Relaxed structures: Cd7Se2Te5

In Cd7Se2Te5, one Cd atom in 21 (site 4 of 7) was replaced by Zn, Au or Hg. All runs used one cell of 42 atoms, in which the atoms and the lattice relaxed.

Cd7Se2Te5 (R3m), relaxed in r2SCAN:
{"group": "R3m", "cell": {"a": 4.553, "c": 78.015}, "sites": [["Cd", "3a", 0, 0, 0.142], ["Cd", "3a", 0, 0, 0.284], ["Cd", "3a", 0, 0, 0.4318], ["Cd", "3a", 0, 0, 0.5682], ["Cd", "3a", 0, 0, 0.7158], ["Cd", "3a", 0, 0, 0.858], ["Cd", "3a", 0, 0, 0.9999], ["Se", "3a", 0, 0, 0.108], ["Se", "3a", 0, 0, 0.5341], ["Te", "3a", 0, 0, 0.2478], ["Te", "3a", 0, 0, 0.3954], ["Te", "3a", 0, 0, 0.6796], ["Te", "3a", 0, 0, 0.8216], ["Te", "3a", 0, 0, 0.9637]]}

Cd7Se2Te5 (R3m), relaxed in PBEsol:
{"group": "R3m", "cell": {"a": 4.509, "c": 77.223}, "sites": [["Cd", "3a", 0, 0, 0.142], ["Cd", "3a", 0, 0, 0.2841], ["Cd", "3a", 0, 0, 0.4318], ["Cd", "3a", 0, 0, 0.5682], ["Cd", "3a", 0, 0, 0.7158], ["Cd", "3a", 0, 0, 0.858], ["Cd", "3a", 0, 0, 0.9999], ["Se", "3a", 0, 0, 0.1079], ["Se", "3a", 0, 0, 0.5341], ["Te", "3a", 0, 0, 0.2478], ["Te", "3a", 0, 0, 0.3954], ["Te", "3a", 0, 0, 0.6795], ["Te", "3a", 0, 0, 0.8216], ["Te", "3a", 0, 0, 0.9637]]}

Cd7Se2Te5 (R3m), relaxed in HISS:
{"group": "R3m", "cell": {"a": 4.532, "c": 77.706}, "sites": [["Cd", "3a", 0, 0, 0.0001], ["Cd", "3a", 0, 0, 0.1421], ["Cd", "3a", 0, 0, 0.2842], ["Cd", "3a", 0, 0, 0.4317], ["Cd", "3a", 0, 0, 0.5683], ["Cd", "3a", 0, 0, 0.7159], ["Cd", "3a", 0, 0, 0.858], ["Se", "3a", 0, 0, 0.4658], ["Se", "3a", 0, 0, 0.892], ["Te", "3a", 0, 0, 0.0363], ["Te", "3a", 0, 0, 0.1784], ["Te", "3a", 0, 0, 0.3205], ["Te", "3a", 0, 0, 0.6047], ["Te", "3a", 0, 0, 0.7522]]}

Zn substituting for Cd (site 4 of 7) in Cd7Se2Te5 (R3m), 1 in 21, relaxed in r2SCAN:
42
Lattice="6.8045 -3.9286 -0.0001 6.8044 3.9284 -0.0001 -2.2685 1.3097 25.9446" pbc="T T T"
Te 2.269 1.313 1.005
Te 6.808 1.307 1.013
Te 11.338 1.307 1.005
Cd 2.268 1.311 3.831
Cd 6.806 1.309 3.842
Cd 11.339 1.309 3.831
Te 2.271 -1.307 4.858
Te 6.803 -1.313 4.858
Te 4.535 2.62 4.858
Cd 2.274 -1.305 7.696
Cd 6.804 -1.317 7.696
Cd 4.529 2.623 7.696
Se 4.545 0.006 8.449
Se 9.063 0.006 8.448
Se 6.804 3.918 8.449
Cd 4.567 0.018 11.105
Cd 9.041 0.018 11.104
Cd 6.804 3.892 11.105
Te 4.536 -2.619 12.067
Te 2.268 1.31 12.067
Te 6.804 1.31 12.217
Cd 4.536 -2.619 14.893
Cd 2.268 1.31 14.893
Zn 6.804 1.31 14.891
Se 6.804 -1.168 15.567
Se 4.658 2.549 15.567
Se 8.95 2.549 15.567
Cd 6.805 -1.271 18.223
Cd 4.57 2.6 18.224
Cd 9.039 2.6 18.223
Te 0 0.029 19.247
Te 4.511 -0.015 19.247
Te 9.098 -0.015 19.247
Cd 0 0.007 22.074
Cd 4.53 -0.004 22.074
Cd 9.079 -0.004 22.074
Te 4.537 -2.62 23.107
Te 2.269 1.31 23.107
Te 6.804 1.31 23.085
Cd 2.27 1.31 25.934
Cd 6.803 1.31 25.914
Cd 4.536 5.236 25.934

Zn substituting for Cd (site 4 of 7) in Cd7Se2Te5 (R3m), 1 in 21, relaxed in PBEsol:
42
Lattice="6.7396 -3.8911 -0.0002 6.7394 3.8908 -0.0001 -2.2469 1.2973 25.6798" pbc="T T T"
Te 2.247 1.3 0.994
Te 6.744 1.294 1.002
Te 11.23 1.294 0.993
Cd 2.246 1.299 3.789
Cd 6.741 1.296 3.8
Cd 11.231 1.296 3.789
Te 2.249 -1.294 4.804
Te 6.738 -1.301 4.804
Te 4.491 2.595 4.804
Cd 2.252 -1.293 7.616
Cd 6.738 -1.304 7.616
Cd 4.486 2.598 7.616
Se 4.501 0.006 8.358
Se 8.976 0.006 8.357
Se 6.738 3.881 8.358
Cd 4.523 0.018 10.99
Cd 8.954 0.018 10.99
Cd 6.739 3.855 10.99
Te 4.492 -2.594 11.943
Te 2.246 1.297 11.943
Te 6.739 1.297 12.093
Cd 4.492 -2.594 14.743
Cd 2.246 1.297 14.743
Zn 6.739 1.297 14.747
Se 6.739 -1.163 15.407
Se 4.608 2.527 15.408
Se 8.87 2.527 15.407
Cd 6.74 -1.262 18.041
Cd 4.524 2.576 18.041
Cd 8.955 2.576 18.041
Te 0 0.027 19.055
Te 4.47 -0.014 19.055
Te 9.01 -0.014 19.055
Cd 0.001 0.007 21.851
Cd 4.487 -0.004 21.851
Cd 8.992 -0.004 21.851
Te 4.493 -2.595 22.873
Te 2.247 1.297 22.873
Te 6.739 1.297 22.851
Cd 6.738 1.298 25.649
Cd 2.248 1.298 25.669
Cd 4.493 5.186 25.669

Zn substituting for Cd (site 4 of 7) in Cd7Se2Te5 (R3m), 1 in 21, relaxed in HISS:
42
Lattice="6.7735 -3.9107 -0.0001 6.7735 3.9106 0 -2.2581 1.3037 25.8425" pbc="T T T"
Te 2.258 1.306 0.998
Te 6.776 1.302 1.004
Te 11.287 1.302 0.998
Cd 2.258 1.305 3.813
Cd 6.775 1.303 3.822
Cd 11.288 1.303 3.813
Te 2.26 -1.301 4.83
Te 6.773 -1.307 4.83
Te 4.514 2.608 4.83
Cd 2.263 -1.3 7.657
Cd 6.773 -1.31 7.656
Cd 4.51 2.61 7.657
Se 4.524 0.005 8.414
Se 9.022 0.005 8.413
Se 6.773 3.901 8.414
Cd 4.544 0.017 11.058
Cd 9.002 0.017 11.058
Cd 6.773 3.878 11.058
Te 4.515 -2.607 12.019
Te 2.258 1.304 12.019
Te 6.773 1.304 12.159
Cd 4.515 -2.607 14.83
Cd 2.258 1.304 14.83
Zn 6.773 1.304 14.831
Se 6.773 -1.173 15.517
Se 4.628 2.542 15.517
Se 8.918 2.542 15.517
Cd 6.773 -1.269 18.162
Cd 4.545 2.59 18.163
Cd 9.002 2.59 18.162
Te 0 0.025 19.178
Te 4.494 -0.013 19.178
Te 9.053 -0.013 19.178
Cd 0 0.006 21.994
Cd 4.51 -0.003 21.994
Cd 9.036 -0.003 21.994
Te 4.516 -2.607 23.016
Te 2.258 1.304 23.016
Te 6.773 1.304 22.998
Cd 2.259 1.304 25.831
Cd 6.772 1.304 25.816
Cd 4.516 5.213 25.831

Au substituting for Cd (site 4 of 7) in Cd7Se2Te5 (R3m), 1 in 21, spin-polarized, relaxed in r2SCAN:
42
Lattice="6.817 -3.9358 0.0032 6.8162 3.9345 0.0016 -2.2632 1.3067 25.9137" pbc="T T T"
Te 2.273 1.312 1
Te 6.818 1.31 1.008
Te 11.36 1.309 1.003
Cd 4.545 -2.624 3.83
Cd 2.273 1.312 3.829
Cd 6.818 1.31 3.84
Te 2.275 -1.311 4.845
Te 6.817 -1.316 4.847
Te 4.543 2.624 4.845
Cd 2.279 -1.31 7.691
Cd 6.818 -1.319 7.692
Cd 4.54 2.626 7.691
Se 4.554 0.004 8.427
Se 9.081 0.003 8.431
Se 6.817 3.924 8.427
Cd 4.575 0.015 11.093
Cd 9.066 0.012 11.098
Cd 6.819 3.9 11.093
Te 4.548 -2.625 12.059
Te 2.275 1.309 12.057
Te 6.819 1.309 12.182
Cd 4.551 -2.623 14.914
Cd 2.274 1.305 14.913
Au 6.811 1.314 14.944
Se 6.823 -1.276 15.558
Se 4.579 2.603 15.555
Se 9.06 2.599 15.558
Cd 6.827 -1.3 18.187
Cd 4.57 2.608 18.186
Cd 9.083 2.608 18.187
Te 0.01 0.003 19.225
Te 4.546 -0.011 19.227
Te 9.107 -0.011 19.228
Cd 0.01 -0.003 22.044
Cd 4.552 -0.007 22.046
Cd 9.101 -0.008 22.048
Te 4.554 -2.63 23.076
Te 2.282 1.306 23.074
Te 6.826 1.305 23.068
Cd 2.283 1.307 25.9
Cd 6.825 1.306 25.895
Cd 4.554 5.239 25.9

Au substituting for Cd (site 4 of 7) in Cd7Se2Te5 (R3m), 1 in 21, spin-polarized, relaxed in PBEsol:
42
Lattice="6.7469 -3.8953 0.004 6.746 3.8937 0.002 -2.2376 1.2919 25.6592" pbc="T T T"
Te 2.249 1.299 0.989
Te 6.748 1.296 0.997
Te 11.243 1.296 0.993
Cd 4.498 -2.598 3.79
Cd 2.249 1.298 3.788
Cd 6.748 1.297 3.797
Te 2.252 -1.298 4.794
Te 6.747 -1.302 4.796
Te 4.496 2.596 4.794
Cd 2.255 -1.298 7.612
Cd 6.749 -1.304 7.614
Cd 4.495 2.597 7.612
Se 4.506 0.002 8.34
Se 8.991 0.001 8.343
Se 6.748 3.885 8.34
Cd 4.532 0.015 10.983
Cd 8.971 0.013 10.987
Cd 6.749 3.856 10.983
Te 4.503 -2.598 11.947
Te 2.252 1.295 11.945
Te 6.75 1.295 12.064
Cd 4.504 -2.598 14.776
Cd 2.253 1.293 14.774
Au 6.751 1.295 14.796
Se 6.753 -1.248 15.407
Se 4.548 2.566 15.403
Se 8.954 2.564 15.407
Cd 6.758 -1.292 18.014
Cd 4.521 2.582 18.011
Cd 8.994 2.582 18.014
Te 0.011 0 19.041
Te 4.503 -0.01 19.043
Te 9.013 -0.011 19.045
Cd 0.011 -0.004 21.829
Cd 4.507 -0.008 21.831
Cd 9.009 -0.009 21.833
Te 2.26 1.291 22.85
Te 6.758 1.291 22.844
Te 4.509 -2.603 22.852
Cd 2.262 1.292 25.645
Cd 6.757 1.291 25.64
Cd 4.509 5.184 25.645

Hg substituting for Cd (site 4 of 7) in Cd7Se2Te5 (R3m), 1 in 21, relaxed in r2SCAN:
42
Lattice="6.8336 -3.9454 -0.0001 6.8335 3.9452 0 -2.2781 1.3153 26.0093" pbc="T T T"
Te 4.556 -2.631 1.008
Te 2.278 1.315 1.008
Te 6.834 1.315 1.007
Cd 4.556 -2.63 3.836
Cd 2.278 1.315 3.836
Cd 6.833 1.315 3.835
Te 2.277 -1.315 4.843
Te 6.834 -1.315 4.843
Te 4.556 2.63 4.843
Cd 2.277 -1.315 7.683
Cd 6.833 -1.315 7.683
Cd 4.556 2.63 7.683
Se 0 0.001 8.422
Se 4.555 0 8.422
Se 9.112 0 8.422
Cd 0 0.018 11.08
Cd 4.539 -0.009 11.08
Cd 9.127 -0.009 11.08
Te 6.833 1.315 12.046
Te 4.555 -2.63 12.096
Te 2.277 1.315 12.096
Cd 4.555 -2.63 14.942
Cd 2.277 1.315 14.942
Hg 6.833 1.315 14.872
Se 2.289 -1.308 15.677
Se 6.833 -1.328 15.677
Se 4.544 2.637 15.677
Cd 6.833 -1.309 18.333
Cd 4.56 2.627 18.333
Cd 9.106 2.627 18.333
Te 0 0.003 19.338
Te 4.553 -0.001 19.337
Te 9.113 -0.001 19.337
Cd 0 0 22.166
Cd 4.556 0 22.166
Cd 9.111 0 22.166
Te 4.556 -2.63 23.177
Te 2.278 1.315 23.177
Te 6.834 1.315 23.177
Cd -2.278 1.315 26.006
Cd 2.278 1.315 26.006
Cd 6.834 1.315 26.006

Hg substituting for Cd (site 4 of 7) in Cd7Se2Te5 (R3m), 1 in 21, relaxed in PBEsol:
42
Lattice="6.7672 -3.9071 -0.0002 6.767 3.9067 -0.0001 -2.2562 1.3026 25.745" pbc="T T T"
Te 4.512 -2.605 0.996
Te 2.256 1.302 0.996
Te 6.768 1.302 0.995
Cd 4.511 -2.605 3.795
Cd 2.256 1.302 3.795
Cd 6.767 1.302 3.793
Te 2.255 -1.303 4.79
Te 6.767 -1.302 4.79
Te 4.512 2.604 4.79
Cd 2.255 -1.302 7.603
Cd 6.766 -1.302 7.603
Cd 4.511 2.605 7.603
Se -0.001 0.001 8.332
Se 4.51 0 8.332
Se 9.023 0 8.331
Cd -0.001 0.017 10.966
Cd 4.497 -0.008 10.966
Cd 9.037 -0.008 10.966
Te 6.767 1.302 11.925
Te 4.511 -2.604 11.974
Te 2.255 1.302 11.974
Hg 6.766 1.303 14.729
Cd 4.511 -2.604 14.791
Cd 2.255 1.303 14.791
Se 2.263 -1.297 15.518
Se 6.766 -1.311 15.517
Se 4.502 2.61 15.517
Cd 6.767 -1.299 18.15
Cd 4.515 2.603 18.15
Cd 9.019 2.602 18.15
Te 0 0.002 19.146
Te 4.51 -0.001 19.146
Te 9.024 -0.001 19.146
Cd 0 0 21.943
Cd 4.511 0 21.943
Cd 9.023 0 21.943
Te 4.512 -2.605 22.943
Te 2.256 1.302 22.943
Te 6.767 1.302 22.943
Cd -2.256 1.303 25.742
Cd 2.255 1.302 25.742
Cd 6.767 1.302 25.742

Hg substituting for Cd (site 4 of 7) in Cd7Se2Te5 (R3m), 1 in 21, relaxed in HISS:
42
Lattice="6.7984 -3.9251 -0.0001 6.7984 3.925 0 -2.2663 1.3085 25.9049" pbc="T T T"
Te 4.532 -2.617 0.999
Te 2.266 1.308 1
Te 6.799 1.308 0.999
Cd 4.532 -2.617 3.817
Cd 2.266 1.308 3.817
Cd 6.798 1.308 3.816
Te 2.266 -1.308 4.819
Te 6.798 -1.308 4.819
Te 4.533 2.616 4.819
Cd 2.266 -1.308 7.645
Cd 6.798 -1.308 7.645
Cd 4.532 2.617 7.645
Se 0 0 8.393
Se 4.532 0 8.393
Se 9.065 0 8.393
Cd 0 0.013 11.039
Cd 4.521 -0.006 11.039
Cd 9.075 -0.006 11.039
Te 4.532 -2.617 12.046
Te 2.266 1.308 12.046
Te 6.798 1.308 12.014
Hg 6.798 1.309 14.821
Cd 4.532 -2.617 14.876
Cd 2.266 1.308 14.876
Se 2.268 -1.307 15.618
Se 6.798 -1.311 15.617
Se 4.53 2.618 15.618
Cd 6.798 -1.302 18.262
Cd 4.538 2.613 18.262
Cd 9.059 2.613 18.262
Te 0 0.004 19.262
Te 4.529 -0.002 19.262
Te 9.067 -0.002 19.262
Cd 0 0 22.079
Cd 4.532 0 22.079
Cd 9.065 0 22.079
Te 4.532 -2.617 23.083
Te 2.266 1.308 23.083
Te 6.798 1.308 23.082
Cd -2.266 1.309 25.901
Cd 2.266 1.308 25.901
Cd 6.798 1.308 25.9
